Orthorhombic LaAuZn2Ga from first principles

This crystal was built from LaAuZn2Ge (Imm2) by replacing Ge by Ga.

How was it computed?
We optimised the atoms and lattice with plane-wave r2SCAN in our DFT code, keeping the symmetry. For comparison we relaxed it with PBEsol (our DFT code).

Computing times, on virtual CPUs of a shared AMD EPYC server
Method | k-points | One run
r2SCAN (our DFT code) | 9×9×9 | 79 s on 1 CPU
PBEsol (our DFT code) | 9×9×9 | 61 s on 1 CPU
r2SCAN-L (VASP) | 9×9×9 | not given
rSCAN (GPAW) | 9×9×9 | not given
HSE06 (our DFT code) | 7×7×7 | 50 s on 4 CPUs
One run is the wall time to compute the 5-atom cell from scratch, at fixed geometry with those k-points, plus any analysis of its bands, orbitals and charges, which differs between methods.

The plasma energy is the unscreened one, from the bands' slopes on the Fermi surface, which was sampled on a fine grid of its own, and not on the k-mesh. It is not the plasmon's energy, which is shifted by transitions between bands. Among metals that have been measured, Drude fits to optical data mostly come within 10% of such values for simple and noble metals. They are up to about 40% lower for transition metals and their compounds, and lower still for strongly correlated ones. The mean over directions is a root mean square. Spin-orbit coupling can matter with Au: in tests on metals with 5d elements, it lowered the plasma energy by 5% typically and 17% at most. The product ρλ of resistivity and mean free path follows from the Fermi surface alone, which was sampled on a fine grid of its own, and not on the k-mesh. It assumes one mean free path λ for all electrons, and gives neither ρ nor λ by itself. The smaller it is, the less resistivity a thin film's or wire's surfaces add. As a guide to real films it is rough: among metals that have been measured, fits to resistivity against thickness match it for some, and are larger for most, at times tenfold. The mean over directions is a harmonic one. Spin-orbit coupling can matter with Au: in tests on W and Pt, it raised ρλ by 10 to 25%.

What does the calculation predict?
Formation energy (eV/atom): r2SCAN gives −0.570, PBEsol gives −0.517
Volume per atom (Å³): r2SCAN gives 20.11, PBEsol gives 19.56
Drude plasma energy (mean over directions), in eV: r2SCAN gives 5.08, PBEsol gives 4.97
Resistivity times mean free path, ρλ (mean over directions), in 10⁻¹⁶ Ω m²: r2SCAN gives 12.8, PBEsol gives 12.4

It has no band gap in r2SCAN. It has none in HSE06 either.

What is known of its stability?
At 0 K, PBEsol in the program VASP finds no imaginary vibration at the zone centre.

Where are the atoms?
The crystal is orthorhombic (Imm2). Its primitive cell in POSCAR format:
LaAuZn2Ga
1.0
-4.4075 0 0
0 4.4285 0
2.2037 -2.2143 -5.1503
Zn Ga La Au
2 1 1 1
Direct
0.3778 0.3778 0.7556
0.2483 0.7483 0.4967
0.616 0.616 0.2321
0.9984 0.9984 0.9969
0.7462 0.2462 0.4924